Crystal record: InGa2BSb4 (P3m1)

This crystal was built from ScAl2BN4 (P3m1; itself made from AlN by substitution) by replacing Al by Ga, then replacing Sc by In, then replacing N by Sb.

Our DFT code relaxed the cell in r2SCAN, with our DFT code's soft PAW datasets, plane waves to 500 eV, Gaussian smearing of 0.1 eV. A copy was also relaxed with the machine-learned potential PET-OMat-S and LDA (VASP).

Computing times, on virtual CPUs of a shared Intel Xeon (Granite Rapids) server
Method | k-points | One run
r2SCAN (our DFT code) | 10×10×3 | 2.5 min on 2 CPUs
r2SCAN (VASP) | 10×10×3 | not given
LDA (VASP) | 10×10×3 | not given
r2SCAN (our DFT code, second run) | 10×10×3 | 79 s on 1 CPU
PET-OMat-S | n/a | under 1 s on 1 CPU
One run is the wall time to compute the 8-atom cell from scratch, at fixed geometry with those k-points, plus any analysis of its bands, orbitals and charges, which differs between methods.

The density of states is a broadened average over interpolated bands, and can be 20% or more from the value at the Fermi level itself. The orbitals' densities at the program's own Fermi level add up to more than the r2SCAN density of states. Two such values in three are over 10% too low, and some by half.

data_InGa2BSb4
_symmetry_space_group_name_H-M 'P3m1'
_symmetry_Int_Tables_number 156
_cell_length_a 4.238
_cell_length_b 4.238
_cell_length_c 14.197
_cell_angle_alpha 90
_cell_angle_beta 90
_cell_angle_gamma 120
loop_
_atom_site_label
_atom_site_fract_x
_atom_site_fract_y
_atom_site_fract_z
B1 0 0 0.9972
Sb1 0.3333 0.6667 0.4428
Sb2 0 0 0.1591
Sb3 0.3333 0.6667 0.9492
Sb4 0 0 0.6957
Ga1 0 0 0.5089
Ga2 0.3333 0.6667 0.7618
In1 0.3333 0.6667 0.2453

Formation energy (eV/atom): r2SCAN gives 0.086, PET-OMat-S gives 0.165, LDA gives 0.187
Volume per atom (Å³): r2SCAN gives 27.60, PET-OMat-S gives 28.51, LDA gives 26.48
Bulk modulus (GPa): PET-OMat-S gives 48
Density of states at E_F (states/eV per atom): r2SCAN gives 0.08, LDA gives 0.12

It has no band gap in r2SCAN.

At 0 K, PET-OMat-S finds a vibration that is very soft or unstable. In r2SCAN it is unstable against its elements.